Trigonal LaScIn2O6 from first principles

LaScIn2O6 was modelled from LaBiAl2O6 (R32; itself made from LaAlO3 by substitution) by replacing Al by In, then replacing Bi by Sc.

Method
The geometry is from PBEsol (420 eV cutoff) under symmetry constraints. Single-point runs followed with the hybrid HSE06. Values from the machine-learned potential MACE-MPA-0 follow a separate relaxation.

Computing times, on virtual CPUs of a shared Intel Xeon (Granite Rapids) server
Method | k-points | One run
PBEsol | 6×6×6 | 58 s on 1 CPU
HSE06 | 3×3×3 | 1.7 min on 1 CPU
MACE-MPA-0 | n/a | under 1 s on 1 CPU
One run is the wall time to compute the 10-atom cell from scratch, at fixed geometry with those k-points, plus any analysis of its bands, orbitals and charges, which differs between methods.

A machine-learned potential finds that this structure, once disturbed, distorts and gains at least 81 meV per atom. The HSE06 k-mesh misses a band edge, which was reached by a step of 0.08 eV along the PBEsol bands.

Structure
The crystal is trigonal (R32). Its primitive cell in JSON:
{"lattice_angstrom": [[0.0, 3.301, 4.6761], [-2.8587, -1.6505, 4.6761], [2.8587, -1.6505, 4.6761]], "species": ["O", "O", "O", "O", "O", "O", "In", "In", "La", "Sc"], "fractional": [[0.6044, 0.0, 0.3956], [0.0, 0.3956, 0.6044], [0.3956, 0.6044, 0.0], [0.8518, 0.5, 0.1482], [0.1482, 0.8518, 0.5], [0.5, 0.1482, 0.8518], [0.7511, 0.7511, 0.7511], [0.2489, 0.2489, 0.2489], [0.0, 0.0, 0.0], [0.5, 0.5, 0.5]]}

Properties
Method | Band gap (eV) | Formation energy (eV/atom) | Volume per atom (Å³) | Highest TO phonon at Γ (cm⁻¹)
PBEsol | 2.78 | −2.421 | 13.24 | 633
HSE06 | 4.30 | n/a | n/a | n/a
MACE-MPA-0 | n/a | −2.524 | 13.76 | 609

In PBEsol the gap is indirect; the valence edge is mainly O p.

Stability
At 0 K, PBEsol finds it unstable, with imaginary vibration at the zone centre (down to 234i cm⁻¹).